Crystal record: Li4Cr3FeO8 (C2)

The starting structure is Materials Project mp-755721.

Method
VASP relaxed the atoms and the lattice in PBE+U, with PBE PAW potentials (Li_sv, O, Cr_pv, Fe_pv), a 520 eV cutoff, Gaussian smearing of 0.05 eV, U = 3.7 eV on Cr d, U = 5.3 eV on Fe d and 5×5×5 k-points along the computed cell's own vectors. r2SCAN was run once at that geometry, with no U, from the same starting spins. Its potential for Cr has the 3p shell in the core. The spins are collinear and spin–orbit coupling is left out, so no moment has an orbital part. An atom's moment is the part within a sphere round it, so the atoms' moments needn't add up to the cell's. In a test, such moments on V to Ni lay typically 0.2 to 0.4 μB from measured ordered moments. In a test, a search of spin orders like the one below ended with antiparallel spins for three in four known antiferromagnets, and with parallel ones for seven in eight ferromagnets.

Computing times, on virtual CPUs of a shared server
Method | k-points | Work | Runs | Total CPU time
PBE+U (VASP) | 5×5×5 | 1 cell of 16 atoms, relaxed | 11 | 2 h
r2SCAN (VASP) | 5×5×5 | 1 cell of 16 atoms, fixed geometry | 1 | 26 min
A total includes any relaxation, mostly from another method's geometry, and further runs for band edges, spin states, other properties or references, whose cells and meshes can differ.

The relaxed crystal lies within 0.1 Å of the higher symmetry C2/m. In a test of crystals so near a higher symmetry, about one in twenty had stopped over 1 meV per atom short of its minimum. The PBE+U formation energy is against the pure elements, each relaxed by the same method but with no U on Cr or Fe. It includes the fitted corrections of Wang et al. (2021) that the Materials Project uses: −0.687 eV for each O, −1.999 eV for each Cr and −2.256 eV for each Fe. In a test on known compounds, such values lay typically 0.05 eV per atom from measured enthalpies, and over 0.18 in one case of ten. It doesn't show whether the crystal is stable against other compounds.

Results
Property | Method and value
Net spin moment of the 16-atom cell | PBE+U gives 2.00 μB, r2SCAN gives 2.00 μB
Formation energy | PBE+U gives −2.299 eV/atom
Volume | PBE+U gives 9.22 Å³ per atom

In PBE+U the state given has antiparallel spins that don't cancel, and a gap at the computed k-points. Its spins started with sizes of 4 μB on Cr and 5 μB on Fe. The crystal was first relaxed from a start with parallel spins, and two other patterns of signs were then tried at that geometry. The lower lay 28 meV per atom of Cr or Fe below the first state, so it was relaxed in its turn and is the one given. The first had parallel spins, with a net moment of 14.00 μB for this cell. An order that wasn't tried may lie lower. The relaxation kept the symmetry of the atoms and their starting spins. Any distortions of under 0.02 Å were then averaged out.

Structure
The crystal is monoclinic (C2). Its 16-atom cell in POSCAR format:
Li4Cr3FeO8
1.0
5.163 -2.9518 -0.0046
5.163 2.9518 -0.0046
-1.7007 0 4.8432
Li O Cr Fe
4 8 3 1
Direct
0.499 0.0023 0.5032
0.9977 0.501 0.4968
0.7519 0.7483 0.999
0.2517 0.2481 0.001
0.134 0.6373 0.2587
0.3627 0.866 0.7413
0.6347 0.1387 0.2564
0.8613 0.3653 0.7436
0.8851 0.8859 0.7551
0.6174 0.6098 0.2442
0.1141 0.1149 0.2449
0.3902 0.3826 0.7558
0.498 0.502 0.5
0.7527 0.2473 0
0.9971 0.0029 0.5
0.2525 0.7475 0

Spin moments in μB, in the same order of atoms:
PBE+U: 0.00 0.00 0.00 0.00 0.09 0.09 0.01 0.01 0.09 0.11 0.09 0.11 −2.92 −2.92 2.90 4.26
r2SCAN: 0.00 0.00 0.00 0.00 0.11 0.11 0.00 0.00 0.12 0.11 0.12 0.11 −2.84 −2.83 2.82 4.09